Tetragonal RhPdAs from first principles

The starting structure is a calculated one from the Open Quantum Materials Database.

Our DFT code relaxed the cell in r2SCAN, with our DFT code's soft PAW datasets, plane waves to 500 eV, Gaussian smearing of 0.1 eV. A copy was also relaxed with PBEsol (our DFT code) and the machine-learned potential PET-OMat-S.

Computing times, on virtual CPUs of a shared Intel Xeon server
Method | k-points | One run
r2SCAN (our DFT code) | 11×11×7 | 1.9 min on 1 CPU
r2SCAN (VASP) | 11×11×7 | not given
PBEsol (our DFT code) | 11×11×7 | 66 s on 1 CPU
MS-B86bl (VASP) | 11×11×7 | not given
r2SCAN+D3(BJ)-ATM (our DFT code) | 11×11×7 | 53 s on 1 CPU
HSE06 (our DFT code) | 10×10×7 | 2.8 min on 8 CPUs
HISS (our DFT code) | 10×10×7 | 1.7 min on 8 CPUs
PET-OMat-S | n/a | under 1 s on 1 CPU
One run is the wall time to compute the 6-atom cell from scratch, at fixed geometry with those k-points, plus any analysis of its bands, orbitals and charges, which differs between methods.

The density of states is a broadened average over interpolated bands, and can be 20% or more from the value at the Fermi level itself.

Property | r2SCAN | PBEsol | PET-OMat-S
Formation energy (eV/atom) | −0.500 | −0.464 | −0.427
Volume per atom (Å³) | 15.54 | 15.18 | 15.89
Bulk modulus (GPa) | n/a | 182 | n/a
Density of states at E_F (states/eV per atom) | 0.14 | 0.15 | n/a
Highest phonon at Γ (cm⁻¹) | n/a | 295 | 281

It has no band gap in r2SCAN, and the states at the Fermi level are mainly Pd d and Rh d. It has none in HSE06 or HISS either.

At 0 K, PBEsol finds no imaginary vibration at the zone centre, though PET-OMat-S finds almost no stiffness against one strain.

{"space_group": "P4/nmm (No. 129, origin choice 1)", "abc_angstrom": [3.888, 3.888, 6.169], "angles": [90, 90, 90], "sites": [["As", "2c", 0, 0.5, 0.2405], ["Rh", "2a", 0, 0, 0], ["Pd", "2c", 0.5, 0, 0.3711]]}